Crystal record: Ni2AgCu2In (P-6m2)

The starting structure is that of Ni2In (P6_3/mmc), with 1/2 of the Ni replaced by Cu and 1/2 of the In replaced by Ag in one ordered arrangement.

VASP relaxed the cell in r2SCAN, with PBE PAW potentials (Ni, Cu, Ag, In_d), a 500 eV cutoff, Gaussian smearing of 0.1 eV. That geometry also served for RPA@r2SCAN (VASP). A copy was also relaxed with the machine-learned potential SevenNet-l3i5.

Computing times, on virtual CPUs of a shared AMD EPYC server
Method | k-points | One run
r2SCAN (VASP) | 9×9×7 | not given
MS2 (GPAW) | 9×9×7 | 4.5 min on 4 CPUs
r2SCAN-L (VASP) | 9×9×7 | not given
RPA@r2SCAN (VASP) | n/a | not given
SevenNet-l3i5 | n/a | under 1 s on 1 CPU
PBEsol+DMFT (w2dynamics) | 14×14×10 | not given
One run is the wall time to compute the 6-atom cell from scratch, at fixed geometry with those k-points, plus any analysis of its bands, orbitals and charges, which differs between methods. The RPA's time for a cell covers about twenty starts of its program, on the primitive cell and several k-meshes, which count as one run. DMFT's k-points and times are for primitive cells, which can have fewer atoms, and one run covers its bands and all the iterations of its loop.

A machine-learned potential finds that this structure, once disturbed, distorts and gains at least 92 meV per atom. The properties listed below are for a state with no moment on Ni. The RPA's numerical error is about 5 meV per atom in a crystal with a clear gap and 15 in one without, or at times three times that, so it doesn't resolve smaller differences. Its formation energies count from magnetic elements whose own energies can be 0.1 to 0.2 eV per atom off. Optical values are for the mean permittivity over polarisations, from direct transitions, broadened by 0.1 eV or more, and lack excitons, local fields and phonons. They have a k-mesh of their own (14×14×12), which can leave them a few per cent off. Free electrons have Gaussian fillings of 0.2 eV here, and an assumed damping of 0.1 eV. In tests on known metals, the reflectance of orange or red light was typically 5 points off, but up to 30 in coloured ones such as copper and gold. In tests on known crystals, the index and extinction at 193 nm were typically 0.1 off, and at times 0.6. The density of states is a broadened average over interpolated bands, and can be 20% or more from the value at the Fermi level itself.

Formation energy (eV/atom): r2SCAN gives 0.171, RPA@r2SCAN gives 0.117, SevenNet-l3i5 gives 0.123
Volume per atom (Å³): r2SCAN gives 13.75, SevenNet-l3i5 gives 14.18
Reflectance at 589 nm (%): r2SCAN gives 57.3
Refractive index at 589 nm: r2SCAN gives 2.24
Extinction coefficient at 193 nm: r2SCAN gives 1.92
Density of states at E_F (states/eV per atom): r2SCAN gives 0.49

It has no band gap in r2SCAN. Dynamical mean-field theory (PBEsol+DMFT in w2dynamics; U = 8.5 eV and J = 0.93 eV on Ni d) describes the paramagnet at 600 K. Such results depend on U and J. The paramagnet is a Fermi liquid. It has a mass enhancement of 1.6 and no large unscreened d moment.

At 0 K, SevenNet-l3i5 finds it unstable against strain. In r2SCAN it is unstable against its elements.

The crystal is hexagonal (P-6m2). Its primitive cell in extended XYZ format, in Å:
6
Lattice="4.2888 0 0 -2.1444 3.7142 0 0 0 5.178" pbc="T T T"
Ni 0 0 1.288
Ni 0 0 3.89
Cu 2.144 1.238 2.589
Cu 0 2.476 0
Ag 2.144 1.238 0
In 0 2.476 2.589